Relaxed structures from a DFT study of interstitial H in SrTiO3 (Pm-3m)

They can include metastable forms and reference structures, such as a clean host or a free molecule. Learned potentials proposed many of the starting structures, and made any amorphous part.

A periodic cell (1 H, 36 O, 12 Sr and 12 Ti atoms, charge +1), relaxed in r2SCAN:
61
Lattice="3.9067 7.8133 3.9067 3.9067 3.9067 -7.8133 -3.9067 7.8133 -3.9067" pbc="T T T"
Ti 1.951 9.831 -9.752
O 1.659 11.758 -9.775
Sr -0.016 7.832 -7.816
O 1.968 9.786 -7.815
Sr 3.932 11.725 -7.772
O 1.956 13.675 -7.817
Sr 3.937 15.649 -7.78
Sr 0.005 11.674 -7.679
O 2.232 3.94 -5.854
H 3.996 5.084 -5.861
Ti 1.818 5.873 -5.853
O 3.911 6.053 -5.875
O -1.811 7.815 -5.859
O 1.816 7.797 -5.877
Ti 5.836 9.792 -5.862
O 0.012 9.894 -5.857
O 2.089 11.716 -5.855
O 5.734 11.718 -5.866
Ti 1.959 13.705 -5.857
O 3.914 13.817 -5.885
O 1.801 15.637 -5.86
O 3.915 9.614 -5.841
Ti -1.956 9.743 -5.829
Ti 1.957 9.774 -5.84
O 0 13.541 -5.843
Ti 5.862 13.719 -5.844
O 3.912 17.385 -5.839
O 1.953 1.971 -3.904
Sr -0.003 3.907 -3.857
O 1.947 5.879 -3.91
Sr 0.011 7.826 -3.915
Sr 3.93 7.81 -3.888
O -1.907 9.778 -3.897
O 1.958 9.76 -3.906
O 5.895 9.776 -3.91
Sr 0.019 11.74 -3.922
Sr 3.901 11.725 -3.938
O 1.99 13.68 -3.912
O 5.829 13.665 -3.908
O 1.814 3.927 -1.956
O -0.019 6.073 -1.969
O 3.935 9.981 -1.97
O 1.777 11.722 -1.964
Ti 1.904 13.64 -1.955
O 0.002 13.819 -2.002
O -1.794 3.916 -1.948
Ti 1.957 5.861 -1.949
O 2.153 7.835 -1.944
O 0.03 9.566 -1.931
Ti -1.78 9.814 -1.935
Ti 2.045 9.759 -1.938
Ti 5.914 9.806 -1.936
O -1.783 11.711 -1.948
O 3.894 13.483 -1.934
Sr -0.001 3.92 -0.012
O 1.92 5.857 -0.003
Sr 3.925 7.822 -0.001
O 1.993 9.782 -0.004
O 1.925 13.686 -0.011
O 3.92 9.634 1.98
Sr 3.89 7.76 3.792

A periodic cell (1 H, 36 O, 12 Sr and 12 Ti atoms, charge -1), relaxed in r2SCAN:
61
Lattice="3.9067 7.8133 3.9067 3.9067 3.9067 -7.8133 -3.9067 7.8133 -3.9067" pbc="T T T"
Ti 1.825 13.649 -9.893
O 2.001 7.804 -9.624
O 2.025 9.909 -7.828
Sr 0.01 11.672 -7.814
O 2.047 13.534 -7.78
O 2.042 5.738 -7.749
H 4.539 5.816 -7.176
O 0.053 9.753 -6.076
O 1.957 7.808 -5.969
O 1.944 15.599 -5.955
Ti 1.929 9.752 -5.897
O 0 13.634 -5.908
Ti 1.938 13.65 -5.929
Ti 1.994 5.841 -5.829
O 5.817 7.768 -5.822
Ti -1.919 9.755 -5.825
O 3.919 9.756 -5.843
O 3.955 13.678 -5.788
O 3.914 17.516 -5.838
O 1.984 3.88 -5.748
O -1.936 7.788 -5.738
O 1.99 11.708 -5.716
O 3.801 5.875 -5.326
O -1.433 9.865 -4.017
O 1.745 5.961 -3.854
Sr -0.022 7.794 -3.909
Sr 3.888 7.852 -3.876
O 1.903 9.644 -3.909
O 5.866 9.807 -3.909
Sr 3.915 11.71 -3.906
Sr 0.051 11.781 -3.917
O 1.928 13.77 -3.894
Sr 3.889 15.588 -3.92
O 1.912 17.444 -3.921
O 1.933 3.904 -2.061
O -2.051 7.815 -2.126
Ti -1.974 5.836 -1.975
Ti 1.925 5.855 -1.987
Ti 1.891 9.751 -1.979
O 3.916 9.78 -1.976
O 1.948 11.695 -2.049
O 3.893 13.632 -1.988
Ti 1.977 13.657 -1.983
O 0.06 1.93 -1.861
O -0.016 5.912 -1.895
O 0.033 9.71 -1.862
Ti 5.83 9.742 -1.933
O -0.003 13.632 -1.94
O 2.019 7.806 -1.824
Sr -0.056 15.487 -0.061
Sr -0.034 3.986 -0.046
O 1.966 5.763 0.01
Sr 0.002 7.819 -0.016
Sr 3.907 7.805 -0.002
Sr -0.033 11.668 -0.034
Sr 3.908 11.694 -0.019
O 1.968 13.524 0.011
O 2.021 9.861 0.052
Ti 1.933 5.825 1.931
O 1.973 7.799 1.885
Ti 1.97 9.748 1.963

A periodic cell (1 H, 36 O, 12 Sr and 12 Ti atoms, charge +1), relaxed in r2SCAN:
61
Lattice="3.9067 7.8133 3.9067 3.9067 3.9067 -7.8133 -3.9067 7.8133 -3.9067" pbc="T T T"
O 1.961 7.875 -9.738
O 0.01 9.816 -9.696
Ti 1.955 9.904 -9.63
Sr 0.015 7.848 -7.858
Sr 3.759 15.605 -7.883
O 2.016 9.98 -7.811
Sr -0.036 11.777 -7.811
O 1.903 13.556 -7.838
O 1.961 7.853 -6.024
O 1.947 15.661 -6.024
Ti 1.949 5.896 -5.892
O 3.9 5.882 -5.94
Ti -1.943 9.781 -5.886
O -0.003 9.781 -5.939
Ti 1.945 13.678 -5.924
O 3.903 13.708 -5.943
O 1.961 3.942 -5.779
O -0.008 5.887 -5.838
O 5.829 7.833 -5.761
Ti 1.96 9.785 -5.809
O 3.902 9.814 -5.82
O -1.961 7.805 -5.667
O 1.941 11.758 -5.715
Sr 0.155 3.887 -3.965
Sr -0.022 11.754 -3.951
O 1.996 6.006 -3.935
Sr 0.009 7.831 -3.921
Sr 3.89 7.849 -3.924
O 1.894 9.642 -3.933
O -1.909 9.942 -3.927
O 5.93 9.911 -3.93
Sr 3.936 11.752 -3.937
O 5.807 13.614 -3.95
O 2.006 13.877 -3.93
O 1.893 17.465 -3.917
O -1.964 7.832 -2.173
O 1.945 11.747 -2.167
O 1.956 3.929 -2.096
Ti 1.955 13.696 -2.085
O -0.004 5.914 -2.008
Ti 1.937 5.912 -1.973
Ti -1.969 9.824 -2.017
Ti 1.959 9.828 -1.956
O 3.911 9.816 -2.03
Ti 5.884 9.777 -2
O -0.004 13.687 -2.034
O -0.001 1.979 -1.931
O 3.907 5.891 -1.923
O -0.014 9.797 -1.923
O 1.963 7.844 -1.846
Sr 0.006 3.94 -0.03
O 1.9 5.764 -0.018
Sr 0.041 7.886 -0.002
Sr 3.898 7.852 -0.043
O 2.006 9.946 -0.041
O 1.896 13.412 -0.003
H 1.939 12.534 0.455
O 1.951 7.847 1.798
Ti 1.954 5.918 1.913
Ti 1.963 9.834 1.926
Sr 3.879 7.852 3.87

A periodic cell (1 H, 78 O, 26 Sr and 26 Ti atoms, charge +1), relaxed in r2SCAN:
131
Lattice="11.72 3.9067 0 0 11.72 -3.9067 3.9067 0 11.72" pbc="T T T"
O 5.874 13.665 -3.902
Ti 1.961 9.796 -1.952
Ti 5.877 9.782 -1.956
Ti 9.772 9.776 -1.952
O 11.729 9.906 -1.955
O 3.902 9.966 -1.956
O 1.672 11.743 -1.951
O 6.071 11.72 -1.953
O 7.845 13.876 -1.959
O 2.123 7.816 -1.946
O 5.714 7.816 -1.948
O 7.819 9.605 -1.946
O 9.611 11.717 -1.949
O 11.731 13.46 -1.945
Ti 9.834 13.688 -1.946
O 1.998 1.943 0.009
Sr 3.931 3.917 -0.031
Sr 7.816 3.898 -0.042
O 1.955 5.838 0.006
O 5.881 5.848 0.004
O 9.749 5.844 0.006
Sr 3.909 7.82 -0.005
Sr 7.798 7.821 -0.022
Sr 11.727 7.808 -0.023
O 9.786 9.748 0.005
O 1.965 9.769 0.004
O 5.86 9.761 0.002
Sr 3.946 11.701 0.041
Sr 7.841 11.711 0.016
Sr 11.728 11.708 0.006
O 9.782 13.67 0.004
O 3.912 6 1.944
O 11.734 6.039 1.947
O 1.826 7.79 1.949
O 7.829 9.876 1.949
O 3.946 1.728 1.966
Ti 2.136 1.968 1.957
Ti 5.96 1.959 1.961
O 2.137 3.878 1.96
O 5.683 3.888 1.956
O 10.056 3.923 1.958
H 11.782 5.067 1.952
O 7.804 5.643 1.967
Ti 5.797 5.849 1.956
Ti 1.931 5.859 1.959
Ti 9.626 5.859 1.956
O 6.022 7.792 1.955
O 9.631 7.779 1.956
O 3.919 9.618 1.963
O 11.734 9.59 1.964
Ti 1.969 9.75 1.966
Ti 5.875 9.748 1.959
Ti 9.764 9.756 1.958
O 2.073 11.701 1.966
O 5.756 11.702 1.962
O 9.909 11.696 1.956
O 7.83 13.54 1.962
Ti 9.771 13.656 1.976
O 11.733 13.766 1.969
O 1.98 1.933 3.905
O 5.892 1.942 3.908
Sr 3.936 3.909 3.946
O 1.974 5.845 3.906
O 5.861 5.846 3.907
O 9.768 5.843 3.907
Sr 3.911 7.808 3.928
Sr 7.804 7.812 3.938
Sr 11.733 7.795 3.931
O 5.883 9.745 3.906
O 9.772 9.743 3.907
Sr 3.917 11.713 3.909
Sr 7.816 11.71 3.916
Sr 11.724 11.711 3.917
O 13.681 13.646 3.907
O 9.782 13.653 3.911
Sr 11.731 3.837 4.048
Sr 7.822 3.888 3.958
O 3.918 9.85 5.841
Ti 5.871 1.938 5.876
O 3.924 2.047 5.862
O 5.98 3.893 5.866
O 9.678 3.891 5.874
O 3.919 5.744 5.871
O 11.733 5.744 5.863
Ti 5.875 5.852 5.871
O 7.822 5.947 5.862
Ti 9.773 5.855 5.863
Ti 13.691 5.853 5.861
O 5.774 7.802 5.863
O 9.88 7.801 5.863
O 13.587 7.801 5.858
O 7.824 9.655 5.868
Ti 5.877 9.757 5.856
Ti 9.787 9.757 5.861
Ti 13.691 9.753 5.864
O 11.731 9.851 5.854
O 5.973 11.708 5.858
O 9.677 11.709 5.857
O 13.783 11.706 5.867
O 11.733 13.556 5.866
Ti 9.771 13.671 5.865
Ti 13.672 13.659 5.855
Sr 3.915 11.651 7.678
O 5.872 1.942 7.817
Sr 3.92 3.902 7.826
Sr 7.822 3.904 7.822
Sr 11.727 3.906 7.827
O 5.873 5.855 7.819
O 9.767 5.858 7.816
O 13.694 5.855 7.814
Sr 3.923 7.8 7.806
Sr 7.824 7.811 7.814
Sr 11.735 7.806 7.812
O 5.859 9.767 7.817
O 9.778 9.76 7.817
O 13.677 9.756 7.817
Sr 7.85 11.704 7.777
Sr 11.751 11.709 7.802
O 13.699 13.672 7.816
O 3.92 1.826 9.783
Ti 5.869 1.96 9.777
O 7.828 2.054 9.761
O 5.747 3.898 9.766
O 9.896 3.898 9.763
O 13.577 3.896 9.757
O 7.822 5.715 9.776
Ti 5.87 5.878 9.773
Ti 9.768 5.869 9.764
Ti 13.68 5.869 9.769
O 11.727 5.981 9.756
O 13.821 7.806 9.771

A periodic cell (1 H, 36 O, 12 Sr and 12 Ti atoms, charge +1), relaxed in HSE06:
61
Lattice="3.9067 7.8133 3.9067 3.9067 3.9067 -7.8133 -3.9067 7.8133 -3.9067" pbc="T T T"
O 1.714 11.751 -9.77
Ti 1.96 9.836 -9.748
Sr -0.018 7.84 -7.817
O 1.963 9.776 -7.817
Sr 3.933 11.723 -7.775
O 1.971 13.682 -7.813
Sr 3.94 15.652 -7.776
Sr 0.004 11.664 -7.671
O 2.18 3.935 -5.862
H 3.985 5.066 -5.857
Ti 1.804 5.884 -5.85
O 3.91 6.025 -5.871
O -1.842 7.818 -5.862
O 1.84 7.797 -5.868
Ti 5.829 9.799 -5.861
O 0.014 9.871 -5.86
O 2.067 11.712 -5.859
O 5.759 11.715 -5.86
O 0.002 13.567 -5.858
Ti 1.964 13.711 -5.858
O 3.915 13.788 -5.877
O 1.835 15.633 -5.855
O 3.916 9.639 -5.85
Ti -1.958 9.739 -5.825
Ti 1.952 9.78 -5.836
Ti 5.856 13.725 -5.84
O 3.91 17.425 -5.845
O 1.955 1.973 -3.907
Sr -0.001 3.907 -3.854
O 1.937 5.873 -3.906
Sr 0.007 7.824 -3.91
Sr 3.929 7.809 -3.887
O -1.908 9.772 -3.903
O 1.964 9.766 -3.908
O 5.887 9.769 -3.91
Sr 0.019 11.743 -3.931
Sr 3.904 11.724 -3.937
O 1.978 13.674 -3.911
O 5.829 13.673 -3.912
O -1.827 3.912 -1.954
O 1.842 3.927 -1.953
O -0.019 6.034 -1.96
O 3.93 9.937 -1.967
O -1.808 11.711 -1.956
O 1.817 11.725 -1.96
Ti 1.887 13.637 -1.953
O 0.004 13.791 -1.99
Ti 1.958 5.854 -1.949
O 2.116 7.833 -1.949
O 0.026 9.608 -1.941
Ti -1.768 9.824 -1.935
Ti 2.061 9.754 -1.937
Ti 5.926 9.81 -1.935
O 3.897 13.528 -1.938
Sr 0 3.92 -0.017
O 1.934 5.862 -0.002
Sr 3.924 7.823 -0.001
O 1.986 9.778 -0.007
O 1.93 13.688 -0.011
O 3.92 9.664 1.98
Sr 3.892 7.756 3.785

A periodic cell (1 H, 36 O, 12 Sr and 12 Ti atoms, net moment 1 μB), relaxed in HSE06:
61
Lattice="3.9067 7.8133 3.9067 3.9067 3.9067 -7.8133 -3.9067 7.8133 -3.9067" pbc="T T T"
Ti 1.955 9.811 -9.756
O 1.694 11.765 -9.76
O 1.969 9.782 -7.809
Sr 3.929 11.716 -7.778
O 1.971 13.689 -7.814
Sr 3.939 15.649 -7.776
Sr 0.006 11.661 -7.681
O 2.196 3.943 -5.863
H 3.99 5.084 -5.858
Ti 1.806 5.877 -5.855
O 3.91 6.043 -5.872
O -1.828 7.812 -5.862
O 1.819 7.799 -5.87
Ti 5.84 9.778 -5.868
O 0.011 9.883 -5.857
O 2.083 11.718 -5.859
O 5.739 11.717 -5.86
O 0.01 13.548 -5.854
Ti 1.961 13.699 -5.864
O 3.915 13.808 -5.88
O 1.818 15.642 -5.852
O 3.915 9.625 -5.844
Ti -1.959 9.758 -5.837
Ti 1.954 9.77 -5.843
Ti 5.855 13.701 -5.847
O 3.913 17.413 -5.84
O 1.949 1.974 -3.903
Sr -0.003 3.906 -3.857
O 1.943 5.874 -3.909
Sr 0.004 7.824 -3.917
Sr 3.929 7.814 -3.886
O -1.903 9.773 -3.894
O 1.961 9.764 -3.903
O 5.893 9.774 -3.909
Sr 0.017 11.748 -3.932
Sr 3.905 11.722 -3.942
O 1.981 13.672 -3.906
O 5.821 13.675 -3.904
Sr 3.89 15.648 -3.92
Ti 1.959 5.877 -1.955
O -0.015 6.051 -1.961
O 3.939 9.956 -1.972
O 1.798 11.718 -1.952
Ti 1.899 13.656 -1.961
O -0.005 13.804 -1.99
O -1.808 3.923 -1.948
O 1.827 3.918 -1.95
O 2.136 7.825 -1.944
O 0.032 9.584 -1.933
Ti -1.767 9.807 -1.945
Ti 2.049 9.775 -1.942
Ti 5.913 9.8 -1.943
O -1.789 11.709 -1.949
O 3.893 13.506 -1.93
Sr -0.001 3.92 -0.021
O 1.931 5.86 -0.001
Sr 3.924 7.828 -0.003
O 1.993 9.779 0.004
O 1.925 13.691 0.001
O 3.913 9.649 1.989
Sr 3.894 7.756 3.788

A periodic cell (1 H, 36 O, 12 Sr and 12 Ti atoms, charge -1), relaxed in HSE06:
61
Lattice="3.9067 7.8133 3.9067 3.9067 3.9067 -7.8133 -3.9067 7.8133 -3.9067" pbc="T T T"
Ti 1.808 13.65 -9.91
O 1.991 7.802 -9.639
O 2.022 9.888 -7.83
Sr 0.003 11.664 -7.81
O 2.044 13.556 -7.768
O 2.047 5.758 -7.744
H 4.536 5.823 -7.178
O 0.061 9.742 -6.062
O 1.968 7.81 -5.944
Ti 1.925 9.753 -5.899
O 3.924 9.771 -5.851
O 0 13.651 -5.904
Ti 1.935 13.651 -5.943
O 1.962 15.596 -5.933
O 1.965 3.88 -5.764
Ti 2.004 5.839 -5.837
O -1.947 7.788 -5.757
O 5.804 7.757 -5.838
Ti -1.927 9.756 -5.816
O 3.961 13.662 -5.785
O 3.919 17.532 -5.843
O 1.976 11.708 -5.739
O 3.789 5.857 -5.338
O -1.446 9.848 -4.029
Sr -0.018 7.788 -3.918
Sr 3.889 7.852 -3.879
O 1.914 9.665 -3.908
O 5.864 9.788 -3.911
Sr 3.915 11.706 -3.903
Sr 0.047 11.78 -3.917
O 1.931 13.747 -3.885
Sr 3.892 15.589 -3.92
O 1.926 17.461 -3.924
O 1.754 5.946 -3.847
O -2.03 7.829 -2.103
O 1.952 3.906 -2.045
Ti -1.98 5.836 -1.983
Ti 1.924 5.856 -1.993
Ti 1.878 9.753 -1.983
O 3.924 9.758 -1.966
O 1.965 11.693 -2.026
O 3.889 13.646 -1.979
Ti 1.986 13.658 -1.995
O 0.064 1.945 -1.861
O -0.017 5.895 -1.893
O 0.045 9.728 -1.871
Ti 5.819 9.74 -1.923
O -0.006 13.618 -1.936
O 1.999 7.805 -1.842
Sr -0.041 3.994 -0.051
Sr -0.059 15.485 -0.065
O 1.966 5.781 0.015
Sr 0.005 7.812 -0.013
Sr 3.908 7.803 -0.003
Sr -0.027 11.682 -0.027
Sr 3.907 11.694 -0.016
O 1.966 13.546 0.017
O 2.018 9.841 0.058
Ti 1.933 5.823 1.929
O 1.992 7.8 1.907
Ti 1.963 9.746 1.955

A periodic cell (1 H, 36 O, 12 Sr and 12 Ti atoms, charge +1), relaxed in DD-RSH-CAM:
61
Lattice="3.9067 7.8133 3.9067 3.9067 3.9067 -7.8133 -3.9067 7.8133 -3.9067" pbc="T T T"
O 1.763 11.744 -9.768
Ti 1.96 9.828 -9.747
Sr -0.016 7.841 -7.819
O 1.958 9.772 -7.816
Sr 3.932 11.726 -7.779
O 1.976 13.685 -7.817
Sr 3.939 15.652 -7.773
Sr 0.007 11.659 -7.657
O 2.136 3.934 -5.863
H 3.975 5.034 -5.853
Ti 1.806 5.889 -5.852
O 3.911 5.988 -5.865
O -1.872 7.825 -5.863
O 1.877 7.798 -5.862
O 3.92 9.673 -5.857
O 0.014 9.844 -5.856
Ti 5.833 9.788 -5.865
O 2.037 11.711 -5.862
O 5.789 11.707 -5.86
O 0.004 13.595 -5.869
Ti 1.966 13.71 -5.862
O 3.915 13.754 -5.872
O 1.871 15.632 -5.853
Ti -1.962 9.743 -5.826
Ti 1.955 9.778 -5.834
Ti 5.855 13.717 -5.837
O 3.904 17.468 -5.849
O 1.96 1.977 -3.909
Sr -0.001 3.906 -3.856
O 1.932 5.873 -3.908
Sr 0.004 7.824 -3.903
Sr 3.932 7.814 -3.881
O -1.911 9.774 -3.905
O 1.968 9.768 -3.908
O 5.883 9.771 -3.914
Sr 0.021 11.747 -3.926
Sr 3.903 11.727 -3.932
O 1.969 13.675 -3.913
O 5.835 13.675 -3.909
O -1.861 3.906 -1.958
O 1.875 3.931 -1.953
Ti 1.962 5.862 -1.953
O -0.016 5.992 -1.955
O 2.077 7.837 -1.952
O 3.922 9.898 -1.963
O -1.847 11.704 -1.958
O 1.856 11.732 -1.957
Ti 1.897 13.643 -1.954
O 0.009 13.761 -1.98
O 0.025 9.649 -1.945
Ti -1.774 9.82 -1.937
Ti 2.051 9.761 -1.934
Ti 5.916 9.809 -1.939
O 3.899 13.574 -1.943
Sr -0.002 3.921 -0.018
O 1.943 5.864 -0.005
Sr 3.925 7.824 -0.004
O 1.982 9.776 -0.003
O 1.934 13.689 -0.01
O 3.917 9.697 1.98
Sr 3.895 7.755 3.771

A periodic cell (1 H, 36 O, 12 Sr and 12 Ti atoms, charge -1), relaxed in DD-RSH-CAM:
61
Lattice="3.9067 7.8133 3.9067 3.9067 3.9067 -7.8133 -3.9067 7.8133 -3.9067" pbc="T T T"
O 1.979 7.801 -9.675
O 2.015 9.85 -7.828
Sr 0 11.666 -7.809
O 2.042 13.597 -7.752
O 2.041 5.794 -7.735
H 4.554 5.826 -7.164
O 0.069 9.736 -6.059
O 1.975 7.812 -5.906
O 5.787 7.765 -5.877
Ti 1.927 9.755 -5.898
O 3.924 9.78 -5.859
O 0.004 13.663 -5.893
Ti 1.938 13.653 -5.932
O 1.977 15.595 -5.893
O 1.953 3.88 -5.802
Ti 1.998 5.842 -5.828
O -1.96 7.788 -5.793
Ti -1.919 9.757 -5.821
O 1.962 11.708 -5.776
O 3.965 13.649 -5.785
O 3.922 17.548 -5.85
O 3.79 5.845 -5.34
O -1.44 9.813 -4.027
Sr -0.007 7.785 -3.92
Sr 3.894 7.84 -3.891
O 1.928 9.7 -3.902
O 5.865 9.754 -3.916
Sr 3.905 11.702 -3.911
Sr 0.031 11.763 -3.916
O 1.935 13.707 -3.874
Sr 3.89 15.593 -3.922
O 1.938 17.502 -3.93
O 1.755 5.908 -3.838
O -2.017 7.829 -2.072
Ti -2.096 9.745 -2.098
O 1.964 3.905 -2.008
Ti -1.984 5.84 -1.989
Ti 1.923 5.856 -1.988
O 3.936 9.738 -1.96
Ti 1.887 9.753 -1.978
O 1.981 11.692 -1.988
Ti 1.983 13.655 -1.995
O 3.882 13.663 -1.969
O 0.073 1.952 -1.87
O -0.016 5.883 -1.896
O 1.982 7.804 -1.879
O 0.063 9.748 -1.872
Ti 5.819 9.739 -1.927
O -0.012 13.605 -1.936
Sr -0.057 4.009 -0.061
Sr -0.063 15.472 -0.068
O 1.96 5.813 0.016
Sr -0.017 7.824 -0.031
Sr 3.903 7.799 -0.012
Sr -0.035 11.674 -0.036
Sr 3.902 11.695 -0.017
O 1.965 13.582 0.019
O 2.019 9.803 0.063
Ti 1.927 5.828 1.924
O 2.001 7.801 1.941
Ti 1.963 9.745 1.956

A periodic cell (1 H, 36 O, 12 Sr and 12 Ti atoms, net moment 1 μB), relaxed in DD-RSH-CAM:
61
Lattice="3.9067 7.8133 3.9067 3.9067 3.9067 -7.8133 -3.9067 7.8133 -3.9067" pbc="T T T"
Ti 1.917 9.817 -9.752
O 1.721 11.75 -9.747
O 1.936 5.87 -7.801
O -1.91 9.788 -7.808
O 1.966 9.768 -7.811
Sr 3.924 11.715 -7.777
O 1.969 13.69 -7.806
Sr 3.927 15.662 -7.766
Sr -0.01 11.661 -7.659
O 2.216 3.953 -5.872
H 3.938 5.061 -5.851
Ti 1.813 5.888 -5.868
O 3.908 6.014 -5.853
O -1.848 7.838 -5.865
O 1.878 7.799 -5.852
Ti 5.843 9.777 -5.871
O 2.066 11.708 -5.857
O 5.767 11.714 -5.853
O 0.023 13.543 -5.855
Ti 1.951 13.711 -5.867
Ti 5.848 13.704 -5.859
O 3.916 13.771 -5.863
O 1.859 15.624 -5.859
O 3.924 9.67 -5.85
Ti -1.963 9.761 -5.837
Ti 1.96 9.778 -5.841
O 0.025 9.854 -5.835
O 3.95 17.417 -5.847
O 1.935 5.845 -3.911
O -1.965 5.898 -3.91
Sr -0.015 7.819 -3.924
Sr 3.916 7.821 -3.884
O -1.928 9.77 -3.889
O 1.992 9.768 -3.925
O 5.917 9.771 -3.917
Sr 3.891 11.728 -3.947
Sr 0.002 11.755 -3.942
O 1.979 13.687 -3.913
Sr 3.87 15.656 -3.919
Sr -0.015 3.916 -3.849
O -1.831 3.903 -1.96
Ti 1.941 5.893 -1.965
O -0.012 5.997 -1.95
O 2.12 7.735 -1.952
O 4.032 9.951 -1.957
Ti 1.899 13.644 -1.961
O -0.003 13.803 -1.996
O 1.861 3.885 -1.946
O -0.026 9.606 -1.941
Ti -1.794 9.805 -1.943
Ti 2.001 9.771 -1.946
Ti 5.867 9.822 -1.95
O -1.831 11.714 -1.942
O 1.831 11.809 -1.948
O 3.912 13.561 -1.947
Sr -0.004 15.57 -0.136
Sr 0.003 3.931 -0.039
O 1.937 5.845 0.007
Sr 3.918 7.827 -0.006
O 1.981 9.769 0.032
O 3.918 9.668 1.97

A periodic cell (36 O, 12 Sr and 12 Ti atoms), relaxed in DD-RSH-CAM:
60
Lattice="3.9067 7.8133 3.9067 3.9067 3.9067 -7.8133 -3.9067 7.8133 -3.9067" pbc="T T T"
Ti 1.94 9.781 -9.765
O 1.897 11.713 -9.765
Ti 1.945 13.687 -9.767
O 1.959 5.863 -7.814
Sr 3.904 7.824 -7.814
O -1.948 9.769 -7.817
O 1.968 9.753 -7.817
Sr -0.008 11.732 -7.81
Sr 3.898 11.729 -7.814
O 1.957 13.67 -7.814
Sr 3.895 15.634 -7.812
O 2.032 3.898 -5.866
Ti 1.944 5.874 -5.865
O 3.915 5.921 -5.863
O -1.879 7.818 -5.866
O 1.897 7.806 -5.855
O 3.92 9.701 -5.855
Ti -1.965 9.763 -5.86
O 0.015 9.824 -5.867
Ti 1.94 9.783 -5.861
Ti 5.848 9.779 -5.863
O 2.03 11.711 -5.866
O 5.806 11.714 -5.857
O 0.012 13.609 -5.854
Ti 1.94 13.69 -5.861
O 3.918 13.731 -5.867
Ti 5.849 13.688 -5.858
O 1.899 15.617 -5.856
O 3.926 17.509 -5.857
Sr -0.006 3.916 -3.908
O -1.948 5.863 -3.911
O 1.969 5.85 -3.905
Sr -0.009 7.811 -3.912
Sr 3.901 7.823 -3.913
O -1.942 9.758 -3.906
O 1.957 9.768 -3.905
O 5.874 9.759 -3.907
Sr -0.011 11.724 -3.914
Sr 3.9 11.728 -3.909
Sr 7.805 11.724 -3.911
O 1.967 13.666 -3.909
Sr 3.894 15.629 -3.906
O -1.877 3.899 -1.963
O 1.9 3.903 -1.951
O 0.015 5.917 -1.959
Ti 1.94 5.861 -1.959
O 2.026 7.811 -1.958
O 0.01 9.704 -1.953
Ti 1.941 9.762 -1.953
O 3.918 9.824 -1.957
Ti 5.848 9.783 -1.954
O -1.876 11.712 -1.957
O 0.014 13.733 -1.956
Ti 1.944 13.666 -1.954
O 1.901 11.722 -1.949
O 3.92 13.612 -1.949
O 1.959 5.861 0.001
Sr 3.901 7.816 0.006
O 1.964 9.76 -0.003
O 3.918 9.707 1.954
